Relaxed structures: Ba2YB2O6Cl

One point defect at a time was put into Ba2YB2O6Cl: O vacancy (site 3 of 4); Ba vacancy (15-fold site). The perfect cell has 48 atoms. Its lattice was held, and the atoms relaxed.

Ba2YB2O6Cl (P21/m), relaxed in r2SCAN+D3(BJ)-ATM:
{"group": "P2_1/m", "cell": {"a": 6.422, "b": 5.297, "c": 11.256, "beta": 96.32}, "sites": [["B", "2e", 0.211, 0.75, 0.0735], ["B", "2e", 0.3757, 0.75, 0.7253], ["Ba", "2e", 0.0923, 0.25, 0.2062], ["Ba", "2e", 0.3423, 0.25, 0.5744], ["Cl", "2e", 0.1492, 0.75, 0.4136], ["O", "2e", 0.0078, 0.75, 0.094], ["O", "2e", 0.4753, 0.25, 0.3532], ["O", "4f", 0.29, 0.5276, 0.7618], ["O", "4f", 0.3254, 0.53, 0.0662], ["Y", "2e", 0.3469, 0.25, 0.9131]]}

A neutral O vacancy (site 3 of 4) in Ba2YB2O6Cl (P21/m), 48-atom cell, relaxed in r2SCAN:
47
Lattice="6.4356 5.3093 -0.0163 6.4356 -5.3093 -0.0163 -5.261 0 -11.2296" pbc="T T T"
O 3.183 -2.793 -10.553
O -3.238 0.18 -10.511
O 3.19 0.183 -10.536
O 3.199 2.515 -10.495
B 2.449 -3.966 -10.447
B 2.448 1.35 -10.434
Y -1.158 1.344 -10.273
Y 5.284 1.346 -10.271
O 1.122 -3.973 -10.189
O 1.118 1.35 -10.196
Ba 1.534 -1.316 -8.93
Ba 1.527 4.003 -8.933
O -0.967 -2.503 -8.553
O 5.445 -2.506 -8.58
O -0.974 -0.143 -8.583
O 5.439 -0.146 -8.585
B -1.563 -1.321 -8.155
B 4.858 -1.327 -8.158
O 3.82 -1.33 -7.258
O 3.824 3.999 -7.285
Cl 8.079 1.325 -6.663
Cl 1.64 1.31 -6.595
Ba 4.898 -4 -6.48
Ba 4.884 1.324 -6.469
Ba 2.692 -1.398 -4.755
Ba 2.695 4.013 -4.792
Cl -0.466 -1.353 -4.649
Cl 5.939 -1.375 -4.647
O 3.709 -4.118 -3.959
O 3.783 1.323 -3.988
B 9.115 1.15 -3.054
B 2.741 1.332 -3.098
O 2.141 0.151 -2.684
O 2.169 2.524 -2.671
O 8.618 2.372 -2.598
Ba 6.072 1.358 -2.353
Ba 6.07 -3.968 -2.332
O 6.521 -1.259 -1.126
O 6.508 3.995 -1.078
Y 2.35 -1.335 -0.983
Y 8.791 -1.286 -1.015
B 5.194 -1.281 -0.847
O 4.428 -0.13 -0.771
O 10.872 -0.142 -0.757
O 4.426 2.84 -0.75
B 5.179 3.999 -0.833
O 4.474 -2.456 -0.711

A neutral O vacancy (site 3 of 4) in Ba2YB2O6Cl (P21/m), 48-atom cell, relaxed in PBEsol:
47
Lattice="6.386 5.2734 -0.0246 6.386 -5.2734 -0.0246 -5.2057 0 -11.1307" pbc="T T T"
O 3.174 -2.762 -10.465
B 2.442 -3.939 -10.354
O -3.194 0.168 -10.412
O 3.185 0.171 -10.443
O 3.193 2.51 -10.406
B 2.442 1.342 -10.342
Y -1.14 1.338 -10.182
Y 5.254 1.338 -10.189
O 1.115 -3.949 -10.081
O 1.111 1.342 -10.096
Ba 1.525 3.978 -8.855
Ba 1.533 -1.306 -8.849
O 5.424 -2.5 -8.499
O -0.944 -0.133 -8.499
O 5.417 -0.137 -8.508
O 5.448 2.779 -8.491
B -1.543 -1.311 -8.075
B 4.829 -1.319 -8.084
O 3.778 -1.321 -7.193
O 3.781 3.974 -7.224
Cl 8.029 1.314 -6.598
Cl 1.639 1.293 -6.521
Ba 4.876 -3.978 -6.421
Ba 4.861 1.314 -6.412
Ba 2.671 3.985 -4.768
Ba 2.668 -1.394 -4.732
Cl -0.458 -1.352 -4.633
Cl 5.893 -1.374 -4.631
O 3.781 1.314 -3.969
O 3.703 -4.111 -3.935
B 2.725 1.322 -3.09
B 9.049 1.127 -3.046
O 2.115 0.14 -2.684
O 2.147 2.516 -2.664
O 8.552 2.352 -2.595
Ba 6.029 1.352 -2.352
Ba 6.027 -3.937 -2.333
O 6.485 -1.238 -1.153
O 6.471 3.974 -1.102
Y 2.338 -1.325 -0.985
Y 8.727 -1.272 -1.028
B 5.158 -1.265 -0.86
O 4.388 -0.112 -0.784
O 10.784 -0.123 -0.784
O 4.389 2.816 -0.758
B 5.142 3.978 -0.847
O 4.442 -2.445 -0.717

A neutral O vacancy (site 3 of 4) in Ba2YB2O6Cl (P21/m), 48-atom cell, relaxed in r2SCAN+D3(BJ)-ATM:
47
Lattice="6.4223 5.2966 -0.0273 6.4223 -5.2966 -0.0273 -5.2307 0 -11.1658" pbc="T T T"
O 3.198 -2.782 -10.505
O 3.204 0.183 -10.488
B 2.464 -3.954 -10.398
O -3.21 0.179 -10.45
B 2.463 1.349 -10.383
O 3.214 2.512 -10.441
Y -1.139 1.343 -10.222
Y 5.292 1.343 -10.229
O 1.138 -3.961 -10.14
O 1.134 1.349 -10.15
Ba 1.546 -1.312 -8.889
Ba 1.538 3.995 -8.89
O -0.942 -2.498 -8.503
O 5.455 -2.502 -8.541
O -0.952 -0.141 -8.536
O 5.447 -0.144 -8.547
B -1.542 -1.317 -8.111
B 4.864 -1.324 -8.124
O 3.827 3.989 -7.258
O 3.821 -1.328 -7.231
Cl 1.649 1.305 -6.567
Cl 8.075 1.321 -6.646
Ba 4.902 -3.992 -6.449
Ba 4.887 1.32 -6.439
Ba 2.695 4.003 -4.781
Ba 2.693 -1.399 -4.742
Cl -0.457 -1.351 -4.623
Cl 5.935 -1.369 -4.633
O 3.784 1.32 -3.973
O 3.712 -4.112 -3.941
B 9.1 1.14 -3.052
B 2.737 1.327 -3.091
O 2.134 0.148 -2.682
O 2.161 2.518 -2.668
O 8.599 2.362 -2.602
Ba 6.065 1.354 -2.354
Ba 6.062 -3.959 -2.334
O 6.508 -1.254 -1.136
O 6.496 3.985 -1.083
Y 2.346 -1.332 -0.982
Y 8.773 -1.279 -1.032
B 5.182 -1.277 -0.857
O 4.417 -0.127 -0.781
O 10.849 -0.139 -0.778
O 4.415 2.833 -0.763
B 5.168 3.989 -0.842
O 4.463 -2.451 -0.72

A neutral Ba vacancy (15-fold site) in Ba2YB2O6Cl (P21/m), 48-atom cell, spin-polarized, relaxed in r2SCAN:
47
Lattice="6.4356 5.3093 -0.0163 6.4356 -5.3093 -0.0163 -5.261 0 -11.2296" pbc="T T T"
O 3.158 -2.905 -10.637
O 3.158 0.25 -10.637
B 2.424 -4.045 -10.479
O -3.234 0.107 -10.47
B 2.424 1.39 -10.479
O 3.202 2.548 -10.486
O 1.088 -4.133 -10.336
Y -1.156 1.32 -10.275
Y 5.279 1.334 -10.291
O 1.088 1.479 -10.336
Ba 1.475 3.982 -8.958
O 5.41 -2.508 -8.626
O 5.41 -0.147 -8.626
O -1.037 -0.128 -8.507
O 5.399 2.783 -8.523
B -1.549 -1.327 -8.158
B 4.894 -1.327 -8.118
O 3.788 3.982 -7.354
O 4.114 -1.327 -7.005
Cl 8.163 1.139 -6.549
Cl 1.728 1.515 -6.532
Ba 5.035 -3.852 -6.382
Ba 5.035 1.197 -6.382
Ba 2.568 -1.327 -4.911
Cl -0.533 -1.327 -4.667
Ba 2.71 3.982 -4.74
Cl 5.981 -1.327 -4.483
O 3.816 -3.977 -3.949
O 3.816 1.322 -3.949
B 2.752 1.317 -3.086
B 9.187 1.337 -3.102
O 2.145 -2.79 -2.707
O 2.145 0.135 -2.707
O 8.601 0.163 -2.679
O 2.165 2.491 -2.663
Ba 6.084 -3.953 -2.306
Ba 6.084 1.298 -2.306
O 6.454 -1.327 -1.208
O 6.472 3.982 -1.098
Y 2.333 -1.327 -1.005
Y 8.697 -1.327 -0.952
B 5.156 -1.327 -0.852
O 10.836 -0.166 -0.769
O 4.4 2.82 -0.753
B 5.141 3.982 -0.847
O 4.407 -2.489 -0.744
O 4.407 -0.165 -0.744

A neutral Ba vacancy (15-fold site) in Ba2YB2O6Cl (P21/m), 48-atom cell, spin-polarized, relaxed in PBEsol:
47
Lattice="6.386 5.2734 -0.0246 6.386 -5.2734 -0.0246 -5.2057 0 -11.1307" pbc="T T T"
O 3.165 -2.878 -10.545
O 3.165 0.241 -10.545
B 2.426 -4.019 -10.391
O -3.187 0.09 -10.382
B 2.426 1.383 -10.391
O 3.199 2.547 -10.407
O 1.089 -4.109 -10.232
Y -1.13 1.303 -10.179
Y 5.256 1.334 -10.204
O 1.089 1.473 -10.232
Ba 1.49 3.955 -8.872
O 5.398 -2.499 -8.547
O 5.398 -0.137 -8.547
O 5.352 2.757 -8.451
O -1.034 -0.12 -8.426
B -1.565 -1.318 -8.062
B 4.871 -1.318 -8.045
O 3.723 3.955 -7.261
O 4.066 -1.318 -6.947
Cl 8.084 1.154 -6.451
Cl 1.698 1.483 -6.426
Ba 4.994 -3.844 -6.332
Ba 4.994 1.207 -6.332
Ba 2.518 -1.318 -4.903
Ba 2.673 3.955 -4.732
Cl -0.544 -1.318 -4.626
Cl 5.929 -1.318 -4.467
O 3.821 -3.956 -3.927
O 3.821 1.32 -3.927
B 2.742 1.31 -3.078
B 9.128 1.327 -3.103
O 2.127 -2.762 -2.713
O 2.127 0.125 -2.713
O 8.534 0.154 -2.679
O 2.148 2.482 -2.655
Ba 6.045 -3.924 -2.309
Ba 6.045 1.288 -2.309
O 6.428 -1.318 -1.224
O 6.446 3.955 -1.128
Y 2.325 -1.318 -1.011
Y 8.651 -1.318 -0.957
B 5.128 -1.318 -0.867
B 5.115 3.955 -0.861
O 4.378 -2.483 -0.759
O 4.378 -0.153 -0.759
O 10.761 -0.153 -0.787
O 4.375 2.79 -0.762

A neutral Ba vacancy (15-fold site) in Ba2YB2O6Cl (P21/m), 48-atom cell, spin-polarized, relaxed in r2SCAN+D3(BJ)-ATM:
47
Lattice="6.4223 5.2966 -0.0273 6.4223 -5.2966 -0.0273 -5.2307 0 -11.1658" pbc="T T T"
O 3.174 -2.892 -10.576
O 3.174 0.244 -10.576
B 2.442 -4.033 -10.424
O -3.203 0.107 -10.405
B 2.442 1.384 -10.424
O 3.219 2.541 -10.432
O 1.107 -4.122 -10.288
O 1.107 1.473 -10.288
Y -1.132 1.315 -10.222
Y 5.291 1.333 -10.249
Ba 1.49 3.972 -8.91
O 5.422 -2.503 -8.589
O 5.422 -0.145 -8.589
O -1.001 -0.127 -8.456
O 5.421 2.776 -8.483
B -1.519 -1.324 -8.109
B 4.897 -1.324 -8.089
O 3.801 3.972 -7.323
O 4.101 -1.324 -6.989
Cl 8.156 1.139 -6.544
Cl 1.733 1.509 -6.517
Ba 5.032 -3.844 -6.352
Ba 5.032 1.195 -6.352
Ba 2.56 -1.324 -4.905
Ba 2.712 3.972 -4.728
Cl -0.529 -1.324 -4.63
Cl 5.975 -1.324 -4.476
O 3.813 -3.967 -3.938
O 3.813 1.319 -3.938
B 2.746 1.313 -3.08
B 9.168 1.335 -3.107
O 2.136 -2.781 -2.705
O 2.136 0.133 -2.705
O 8.58 0.162 -2.685
O 2.158 2.486 -2.657
Ba 6.075 -3.945 -2.309
Ba 6.075 1.297 -2.309
O 6.442 -1.324 -1.213
O 6.46 3.972 -1.1
Y 2.327 -1.324 -1.006
Y 8.68 -1.324 -0.962
B 5.144 -1.324 -0.861
B 5.129 3.972 -0.854
O 4.395 -2.485 -0.755
O 4.395 -0.163 -0.755
O 10.811 -0.163 -0.789
O 4.389 2.812 -0.761
